Relaxed structures: VIr2Al8

In VIr2Al8, one Al atom in 32 (next to 7 Al, 3 Ir and 1 V) was replaced by Si or Ge. All runs used one cell of 44 atoms, in which the atoms and the lattice relaxed.

VIr2Al8 (Immm), relaxed in HSE06:
{"group": "Immm", "cell": {"a": 3.96, "b": 7.469, "c": 11.062}, "sites": [["Al", "4h", 0, 0.1874, 0.5], ["Al", "4j", 0, 0.5, 0.3486], ["Al", "8l", 0, 0.2771, 0.158], ["Ir", "4i", 0, 0, 0.2988], ["V", "2a", 0, 0, 0]]}

Si substituting for Al (next to 7 Al, 3 Ir and 1 V) in VIr2Al8 (Immm), 1 in 32, relaxed in r2SCAN:
44
Lattice="-7.9377 0 0 3.9688 -7.4262 0.0069 -3.9688 -0.0103 11.1025" pbc="T T T"
Al 1.984 -5.131 0.007
Al -5.953 -2.296 0.017
Al -1.984 -2.291 0.004
Al -1.984 -7.416 1.687
Al 1.984 -7.427 1.7
Al -3.968 -5.366 1.767
Al -0.001 -5.366 1.767
Al -3.965 -2.055 1.766
Al -0.004 -2.055 1.766
Ir -5.953 -3.721 2.232
Ir -1.984 -3.706 2.217
Ir -3.966 -7.423 3.344
Ir -0.003 -7.423 3.344
Al -5.953 -5.773 3.811
Al -1.984 -5.756 3.783
Al -5.953 -1.654 3.757
Al -1.984 -1.647 3.812
Al -3.972 -3.708 3.874
Al 0.004 -3.708 3.874
Al -3.944 -6.025 5.552
Al -0.025 -6.025 5.552
V -1.984 -3.71 5.556
V -5.953 -3.643 5.594
Al -7.894 -1.428 5.559
Al -4.013 -1.428 5.559
Al -7.96 -3.741 7.242
Al -3.946 -3.741 7.242
Al -5.953 -5.798 7.304
Al -1.984 -5.762 7.323
Si -5.953 -1.7 7.332
Al -1.984 -1.66 7.289
Ir -7.904 -0.033 7.758
Ir -4.002 -0.033 7.758
Ir -5.953 -3.691 8.842
Ir -1.984 -3.718 8.897
Al -7.937 -5.39 9.345
Al -3.97 -5.39 9.345
Al -7.949 -2.07 9.355
Al -3.957 -2.07 9.355
Al -9.922 -0.021 9.401
Al -5.953 -0.019 9.416
Al -5.953 -5.136 11.098
V -7.937 -0.011 11.096
V -3.969 -0.011 11.096

Si substituting for Al (next to 7 Al, 3 Ir and 1 V) in VIr2Al8 (Immm), 1 in 32, relaxed in PBEsol:
44
Lattice="-7.9283 0 0 3.9642 -7.4184 0.0077 -3.9642 -0.0114 11.0923" pbc="T T T"
Al 1.982 -5.121 0.007
Al -5.946 -2.298 0.018
Al -1.982 -2.293 0.003
Al -1.982 -7.409 1.679
Al 1.982 -7.419 1.692
Al -3.963 -5.357 1.759
Al -0.001 -5.357 1.759
Al -3.96 -2.056 1.759
Al -0.004 -2.056 1.759
Ir -5.946 -3.717 2.234
Ir -1.982 -3.702 2.218
Ir -3.962 -7.415 3.337
Ir -0.002 -7.415 3.337
Al -5.946 -5.768 3.816
Al -1.982 -5.752 3.784
Al -5.946 -1.648 3.76
Al -1.982 -1.642 3.816
Al -3.968 -3.705 3.878
Al 0.004 -3.705 3.878
Al -3.936 -6.026 5.547
Al -0.028 -6.026 5.547
V -1.982 -3.708 5.551
V -5.946 -3.633 5.593
Al -7.883 -1.425 5.554
Al -4.01 -1.425 5.554
Al -7.952 -3.735 7.23
Al -3.941 -3.735 7.23
Al -5.946 -5.796 7.29
Al -1.982 -5.762 7.313
Si -5.946 -1.696 7.323
Al -1.982 -1.656 7.275
Ir -7.894 -0.035 7.753
Ir -3.998 -0.035 7.753
Ir -5.946 -3.69 8.831
Ir -1.982 -3.716 8.887
Al -7.927 -5.382 9.342
Al -3.965 -5.382 9.342
Al -7.94 -2.072 9.353
Al -3.952 -2.072 9.353
Al -9.91 -0.022 9.398
Al -5.946 -0.022 9.416
Al -5.946 -5.126 11.088
V -7.928 -0.012 11.086
V -3.964 -0.012 11.086

Si substituting for Al (next to 7 Al, 3 Ir and 1 V) in VIr2Al8 (Immm), 1 in 32, relaxed in HSE06:
44
Lattice="-7.9379 0 0 3.969 -7.4365 0.0068 -3.969 -0.0102 11.0366" pbc="T T T"
Al 1.984 -5.116 0.008
Al -5.953 -2.322 0.018
Al -1.984 -2.315 0.004
Al -1.984 -7.426 1.663
Al 1.984 -7.437 1.684
Al -3.968 -5.367 1.752
Al -0.001 -5.367 1.752
Al -3.964 -2.064 1.752
Al -0.005 -2.064 1.752
Ir -5.953 -3.726 2.236
Ir -1.984 -3.711 2.22
Ir -3.965 -7.433 3.308
Ir -0.004 -7.433 3.308
Al -5.953 -1.648 3.735
Al -5.953 -5.788 3.793
Al -1.984 -5.77 3.763
Al -1.984 -1.642 3.796
Al -3.973 -3.714 3.861
Al 0.004 -3.714 3.861
Al -3.942 -6.059 5.519
Al -0.027 -6.059 5.519
V -1.984 -3.717 5.523
Al -7.891 -1.411 5.526
Al -4.016 -1.411 5.526
V -5.953 -3.636 5.56
Al -7.96 -3.743 7.19
Al -3.946 -3.743 7.19
Al -1.984 -1.655 7.238
Al -5.953 -5.811 7.254
Al -1.984 -5.777 7.276
Si -5.953 -1.697 7.289
Ir -7.904 -0.033 7.726
Ir -4.002 -0.033 7.726
Ir -5.953 -3.696 8.777
Ir -1.984 -3.723 8.829
Al -7.938 -5.391 9.295
Al -3.969 -5.391 9.295
Al -7.949 -2.08 9.305
Al -3.957 -2.08 9.305
Al -9.922 -0.022 9.357
Al -5.953 -0.021 9.368
Al -5.953 -5.12 11.032
V -7.933 -0.011 11.03
V -3.974 -0.011 11.03

Ge substituting for Al (next to 7 Al, 3 Ir and 1 V) in VIr2Al8 (Immm), 1 in 32, relaxed in r2SCAN:
44
Lattice="-7.9482 0 0 3.9741 -7.4437 0.0031 -3.9741 -0.0046 11.1076" pbc="T T T"
Al 1.987 -5.142 0.008
Al -5.961 -2.304 0.018
Al -1.987 -2.296 0.002
Al -1.987 -7.438 1.686
Al 1.987 -7.439 1.693
Al -3.973 -5.381 1.765
Al -0.001 -5.381 1.765
Al -3.972 -2.061 1.765
Al -0.002 -2.061 1.765
Ir -5.961 -3.73 2.231
Ir -1.987 -3.719 2.217
Ir -3.971 -7.443 3.339
Ir -0.003 -7.443 3.339
Al -5.961 -5.789 3.801
Al -1.987 -5.772 3.786
Al -5.961 -1.663 3.769
Al -1.987 -1.659 3.78
Al -3.978 -3.721 3.872
Al 0.004 -3.721 3.872
Al -3.961 -6.031 5.549
Al -0.013 -6.031 5.549
Al -7.959 -1.417 5.546
Al -3.963 -1.417 5.546
V -5.961 -3.691 5.58
V -1.987 -3.701 5.557
Al -5.961 -5.806 7.314
Al -1.987 -5.765 7.323
Al -7.971 -3.763 7.25
Al -3.951 -3.763 7.25
Ge -5.961 -1.692 7.275
Al -1.987 -1.659 7.317
Ir -3.968 -7.44 7.772
Ir -0.006 -7.44 7.772
Ir -5.961 -3.723 8.874
Ir -1.987 -3.718 8.903
Al -7.948 -5.394 9.359
Al -3.975 -5.394 9.359
Al -7.961 -2.067 9.362
Al -3.961 -2.067 9.362
Al -9.935 -0.008 9.42
Al -5.961 -0.007 9.412
Al -5.961 -5.137 11.108
V -7.942 -0.008 11.103
V -3.98 -0.008 11.103

Ge substituting for Al (next to 7 Al, 3 Ir and 1 V) in VIr2Al8 (Immm), 1 in 32, relaxed in PBEsol:
44
Lattice="-7.9386 0 0 3.9693 -7.436 0.0041 -3.9693 -0.0061 11.0964" pbc="T T T"
Al 1.985 -5.134 0.009
Al -5.954 -2.308 0.018
Al -1.985 -2.298 0.002
Al -1.985 -7.432 1.677
Al 1.985 -7.431 1.686
Al -3.969 -5.372 1.758
Al -0.001 -5.372 1.758
Al -3.967 -2.063 1.757
Al -0.002 -2.063 1.757
Ir -5.954 -3.725 2.233
Ir -1.985 -3.716 2.218
Ir -3.967 -7.435 3.332
Ir -0.003 -7.435 3.332
Al -5.954 -5.785 3.806
Al -1.985 -5.769 3.788
Al -5.954 -1.657 3.775
Al -1.985 -1.656 3.781
Al -3.973 -3.718 3.875
Al 0.004 -3.718 3.875
Al -3.954 -6.03 5.544
Al -0.015 -6.03 5.544
Al -7.951 -1.413 5.54
Al -3.957 -1.413 5.54
V -5.954 -3.685 5.577
V -1.985 -3.698 5.551
Al -7.962 -3.754 7.238
Al -3.946 -3.754 7.238
Al -5.954 -5.804 7.301
Al -1.985 -5.765 7.311
Ge -5.954 -1.689 7.264
Al -1.985 -1.655 7.305
Ir -3.964 -7.435 7.767
Ir -0.006 -7.435 7.767
Ir -5.954 -3.722 8.863
Ir -1.985 -3.716 8.893
Al -7.938 -5.386 9.355
Al -3.97 -5.386 9.355
Al -7.95 -2.069 9.359
Al -3.958 -2.069 9.359
Al -9.923 -0.008 9.418
Al -5.954 -0.011 9.408
Al -5.954 -5.127 11.097
V -7.93 -0.009 11.092
V -3.978 -0.009 11.092

Ge substituting for Al (next to 7 Al, 3 Ir and 1 V) in VIr2Al8 (Immm), 1 in 32, relaxed in HSE06:
44
Lattice="-7.9472 0 0 3.9736 -7.4531 0.0031 -3.9736 -0.0047 11.0455" pbc="T T T"
Al 1.987 -5.125 0.008
Al -5.96 -2.327 0.019
Al -1.987 -2.321 0.003
Al -1.987 -7.447 1.67
Al 1.987 -7.447 1.671
Al -3.972 -5.382 1.751
Al -0.001 -5.382 1.751
Al -3.972 -2.07 1.751
Al -0.002 -2.07 1.751
Ir -5.96 -3.735 2.234
Ir -1.987 -3.723 2.22
Ir -3.971 -7.453 3.306
Ir -0.003 -7.453 3.306
Al -5.96 -5.804 3.784
Al -1.987 -5.784 3.769
Al -5.96 -1.658 3.752
Al -1.987 -1.654 3.761
Al -3.978 -3.726 3.86
Al 0.004 -3.726 3.86
Al -3.959 -6.061 5.518
Al -0.015 -6.061 5.518
V -5.96 -3.689 5.549
V -1.987 -3.706 5.526
Al -7.959 -1.401 5.514
Al -3.962 -1.401 5.514
Al -7.97 -3.762 7.201
Al -3.951 -3.762 7.201
Ge -5.96 -1.685 7.235
Al -5.96 -5.818 7.266
Al -1.987 -5.78 7.279
Al -1.987 -1.656 7.27
Ir -3.965 -7.453 7.741
Ir -0.009 -7.453 7.741
Ir -5.96 -3.727 8.81
Ir -1.987 -3.724 8.839
Al -7.947 -5.395 9.31
Al -3.974 -5.395 9.31
Al -7.96 -2.076 9.316
Al -3.961 -2.076 9.316
Al -9.934 -0.008 9.371
Al -5.96 -0.008 9.375
Al -5.96 -5.124 11.046
V -7.946 -0.008 11.041
V -3.975 -0.008 11.041
